Cubic ZnSnF6 from first principles

ZnSnF6 was built from CaSnF6 (Fm-3m) by replacing Ca by Zn.

Our DFT code relaxed the cell in r2SCAN, with our DFT code's soft PAW datasets, plane waves to 500 eV, Gaussian smearing of 0.02 eV. That geometry also served for the hybrid HSE06 (VASP). A copy was also relaxed with PBEsol (VASP) and the machine-learned potential PET-MAD-S 1.6.

Computing times, on virtual CPUs of a shared AMD EPYC server
Method | k-points | One run
r2SCAN (our DFT code) | 5×5×5 | 11 s on 1 CPU
PBEsol (VASP) | 5×5×5 | not given
MS1 (VASP) | 5×5×5 | not given
LAK (VASP) | 5×5×5 | not given
HSE06 (VASP) | 3×3×3 | not given
r2SCAN0 (our DFT code) | 3×3×3 | 30 s on 1 CPU
HSE06+BSE (VASP) | 5×5×5 | not given
PET-MAD-S 1.6 | n/a | under 1 s on 1 CPU
One run is the wall time to compute the 8-atom cell from scratch, at fixed geometry with those k-points, plus any analysis of its bands, orbitals and charges, which differs between methods. The time of a method with +BSE in its name includes its semilocal bands and screening, but not the run whose gap it borrows.

A machine-learned potential finds that this structure, once disturbed, distorts and gains at least 14 meV per atom.

data_ZnSnF6
_symmetry_space_group_name_H-M 'Fm-3m'
_symmetry_Int_Tables_number 225
_cell_length_a 7.952
_cell_length_b 7.952
_cell_length_c 7.952
_cell_angle_alpha 90
_cell_angle_beta 90
_cell_angle_gamma 90
loop_
_atom_site_label
_atom_site_fract_x
_atom_site_fract_y
_atom_site_fract_z
F1 0 0 0.2526
Zn1 0 0 0
Sn1 0 0 0.5

Zn has 6 F at 2.01 Å; Sn has 6 F at 1.97 Å.

At 0 K, r2SCAN finds it unstable, with imaginary vibration at the zone centre (down to 58i cm⁻¹).

Property | r2SCAN | HSE06 | PBEsol | PET-MAD-S 1.6
Band gap (eV) | 4.38 | 5.94 | 3.32 | n/a
Formation energy (eV/atom) | −2.666 | n/a | −2.411 | −2.679
Volume per atom (Å³) | 15.71 | n/a | 15.89 | 15.75
Mean static permittivity | 5.5 | n/a | 5.9 | n/a
Bulk modulus (GPa) | n/a | n/a | 88 | 89
Harmonic-mean electron mass (m_e) | 0.460 | n/a | 0.429 | n/a

In r2SCAN the gap is direct; the valence edge is mainly F p and Zn d; the conduction edge is mainly Sn s and Zn s. Excitons were added by the Bethe-Salpeter equation (HSE06+BSE, in VASP), on PBEsol bands moved rigidly to the gap of HSE06. In tests, such excitons' binding energies lay up to 35% above those of published calculations. The ions are held still. In a polar crystal their screening weakens the real binding, at times severalfold if it is well under 1 eV. The equation's k-mesh and limited bands can put its refractive index 5% off, or 10% near the absorption edge. HSE06's gap is often 1 to 3 eV too narrow in a wide-gap crystal, and about 1 eV in a thin film, which puts the excitons too low by as much, and an index up to 15% too high. In HSE06+BSE, the lowest direct exciton's binding energy is 1.18 eV and the mean refractive index at 589 nm is 1.50. The binding energy counts from the smallest direct gap, and that exciton is dark or weak.

A sample of this composition has been made, with a cell that fits R-3 (Hoppe et al., 1972).